CsRbAuF6 (Cm)

The starting structure is a calculated one from the Alexandria database (agm005097149). Relaxed with PBEsol (VASP) in place of PBEsol (our DFT code), this cell has a longest distance from Rb to its first shell of neighbours of 3.17 Å in place of 3.23 Å, so its geometry is uncertain.

The geometry is from r2SCAN (our DFT code, 500 eV cutoff) under symmetry constraints. Values from the hybrid HSE06 (our DFT code) and PBEsol (our DFT code) follow a separate relaxation.

Computing times, on virtual CPUs of a shared Intel Xeon server
Method | k-points | One run
r2SCAN (our DFT code) | 6×6×7 | 5.5 min on 2 CPUs
PBEsol (our DFT code) | 6×6×7 | 2.7 min on 1 CPU
r2SCAN+SOC (our DFT code) | 6×6×7 | 12 min on 2 CPUs
OFR2 (VASP) | 6×6×7 | not given
HSE06 (our DFT code) | 6×6×7 | 3.5 min on 6 CPUs
One run is the wall time to compute the 9-atom cell from scratch, at fixed geometry with those k-points, plus any analysis of its bands, orbitals and charges, which differs between methods.

HSE06 tends to make a metal's bands too wide and its moments too large, so a GGA is often nearer to measurement. The density of states is a broadened average over interpolated bands, and can be 20% or more from the value at the Fermi level itself. The k-mesh alone can make changes of about 3% in the density of states, so its trend here is hardly resolved. A review of the runs doubts the density of states, as the average over energy may be far from the value at the Fermi level itself, and can even change the other way.

The crystal is monoclinic (Cm). Its primitive cell in extended XYZ format, in Å:
9
Lattice="-0.033 5.4721 -3.0167 -0.033 5.4721 3.0167 4.9187 0.0311 0" pbc="T T T"
F 4.477 5.528 0
F 2.385 1.737 0
F 2.348 4.38 -1.399
F 2.348 4.38 1.399
F 4.543 2.819 -1.412
F 4.543 2.819 1.412
Rb 2.048 7.18 0
Cs 4.847 10.962 0
Au 3.456 3.608 0

At 0 K, r2SCAN finds no imaginary vibration at the zone centre.

Formation energy (eV/atom): r2SCAN gives −2.039, HSE06 gives −1.825, PBEsol gives −1.873
Volume per atom (Å³): r2SCAN gives 18.04, HSE06 gives 19.11, PBEsol gives 18.10
Bulk modulus (GPa): PBEsol gives 19
Density of states at E_F (states/eV per atom): r2SCAN gives 0.60, HSE06 gives 0.57, PBEsol gives 0.59
Shear modulus (GPa): PBEsol gives 9
Debye temperature from elasticity (K): PBEsol gives 164

It has no band gap in r2SCAN, and the states at the Fermi level are mainly F p and Au d. It has none in HSE06 either. The machine-learned potential PET-MAD-S 1.6 disagrees on the Debye temperature from elasticity, giving 206 K.